Relaxed structures: WGeSi

The outermost plane of Ge on both faces of a (110) film of WGeSi was replaced by Ti, Sn or Pt. The film has 18 atoms in its cell. They relaxed, at the in-plane lattice that an earlier step gave it.

A (110) film of WGeSi, about 14 Å thick, relaxed in PBE:
18
Lattice="4.6598 -0.0004 0 -2.3175 4.0288 0 0 0 24.6186" pbc="T T F"
Ge 1.104 0.635 6.294
Si 1.228 3.387 6.515
W 3.469 1.995 6.645
Si 2.35 1.352 8.782
Ge 0.01 2.687 8.803
W 2.334 4.023 8.869
Ge 1.177 0.677 11.149
Si 1.213 3.379 11.137
W 3.487 2.006 11.161
Si 2.371 1.364 13.482
Ge 0.018 2.692 13.469
W 2.328 4.02 13.457
W 3.493 2.009 15.75
Ge 1.169 0.672 15.816
Si 1.191 3.366 15.836
W 2.31 4.01 17.974
Si 2.387 1.373 18.104
Ge -0.055 2.649 18.324

A (110) film of WGeSi, about 14 Å thick, with Ti for the outermost Ge, spin-polarized, relaxed in PBE:
18
Lattice="4.6598 -0.0004 0 -2.3175 4.0288 0 0 0 25.0278" pbc="T T F"
Si 1.223 3.384 6.482
Ti 1.163 0.669 6.571
W 3.455 1.987 6.862
Si 2.328 1.339 8.994
Ge 0.027 2.696 8.999
W 2.33 4.021 9.063
Ge 1.165 0.67 11.343
Si 1.208 3.376 11.349
W 3.474 1.998 11.361
Si 2.367 1.361 13.679
Ge 0.006 2.684 13.684
W 2.315 4.013 13.667
Ge 1.186 0.682 16.028
W 3.489 2.007 15.965
Si 1.169 3.354 16.034
W 2.296 4.002 18.165
Si 2.382 1.37 18.546
Ti 0.004 2.683 18.457

A (110) film of WGeSi, about 14 Å thick, with Sn for the outermost Ge, relaxed in PBE:
18
Lattice="4.6598 -0.0004 0 -2.3175 4.0288 0 0 0 25.0278" pbc="T T F"
Sn 1.185 0.682 5.732
W 3.495 2.01 6.794
Si 1.247 3.399 6.835
Si 2.314 1.331 8.935
Ge -0.02 2.669 8.996
W 2.31 4.01 9.125
Si 1.199 3.371 11.331
Ge 1.167 0.672 11.359
W 3.473 1.998 11.366
Si 2.358 1.356 13.697
Ge 0.009 2.686 13.669
W 2.314 4.012 13.661
W 3.469 1.996 15.903
Ge 1.139 0.655 16.032
Si 1.155 3.346 16.093
Si 2.406 1.384 18.193
W 2.336 4.025 18.234
Sn 0.026 2.696 19.296

A (110) film of WGeSi, about 14 Å thick, with Pt for the outermost Ge, relaxed in PBE:
18
Lattice="4.6598 -0.0004 0 -2.3175 4.0288 0 0 0 25.0278" pbc="T T F"
Pt 1.179 0.678 6.509
Si 1.198 3.37 6.648
W 3.478 2.001 6.855
Si 2.326 1.338 9.002
Ge 0.026 2.696 9.021
W 2.325 4.018 9.065
Si 1.2 3.371 11.348
Ge 1.165 0.67 11.353
W 3.474 1.998 11.363
Si 2.359 1.357 13.68
Ge 0.006 2.684 13.674
W 2.315 4.013 13.665
Ge 1.185 0.682 16.007
W 3.484 2.004 15.963
Si 1.167 3.352 16.026
W 2.32 4.015 18.173
Si 2.356 1.355 18.38
Pt 0.021 2.693 18.519
